Computed properties of ZrV2N3 (P4/mmm)

This crystal was modelled from ZrTi2N3 (P4/mmm; itself made from TiN by substitution) by replacing Ti by V.

Method
The geometry is from r2SCAN (our DFT code, 500 eV cutoff) under symmetry constraints. Values from PBEsol (our DFT code) and the machine-learned potential PET-OMat-S follow a separate relaxation.

Computing times, on virtual CPUs of a shared AMD EPYC server
Method | k-points | One run
r2SCAN (our DFT code) | 11×11×3 | 79 s on 1 CPU
r2SCAN (GPAW) | 11×11×3 | not given
PBEsol (our DFT code) | 11×11×3 | 58 s on 1 CPU
r2SCAN+rVV10 (our DFT code) | 11×11×3 | 52 s on 1 CPU
PET-OMat-S | n/a | under 1 s on 1 CPU
One run is the wall time to compute the 12-atom cell from scratch, at fixed geometry with those k-points, plus any analysis of its bands, orbitals and charges, which differs between methods.

A machine-learned potential finds that this structure, once disturbed, distorts and gains at least 22 meV per atom. r2SCAN tends to overstate a metal's moments. The density of states is a broadened average over interpolated bands, and can be 20% or more from the value at the Fermi level itself. The spins were started parallel, and another order may lie lower.

Structure
Tetragonal, P4/mmm (No. 123), with a = 3.104 Å, c = 12.869 Å
N 2g (0, 0, 0.1731), 1c (1/2, 1/2, 0), 2h (1/2, 1/2, 0.3442), 1b (0, 0, 1/2)
V 2g (0, 0, 0.3473), 1a (0, 0, 0), 1d (1/2, 1/2, 1/2)
Zr 2h (1/2, 1/2, 0.1719)

Stability
At 0 K, PBEsol finds it unstable, with imaginary vibration at the zone centre (down to 142i cm⁻¹).

Properties
Property | r2SCAN | PBEsol | PET-OMat-S
Formation energy (eV/atom) | −1.376 | −1.289 | −1.202
Spin moment per atom (μB) | 0.58 | 0.02 | n/a
Volume per atom (Å³) | 10.33 | 9.78 | 10.15
Bulk modulus (GPa) | n/a | 272 | 244
Density of states within 0.4 eV of E_F (states/eV per atom) | 0.56 | 0.79 | n/a
Shear modulus (GPa) | n/a | 150 | 130

It has no band gap in r2SCAN, and the states at the Fermi level are mainly V d. The hybrid HSE06 in our DFT code has no result, as its electronic state failed the program's own checks. PBEsol+DMFT in the program w2dynamics has no result, as it moved more charge than its fixed density allows.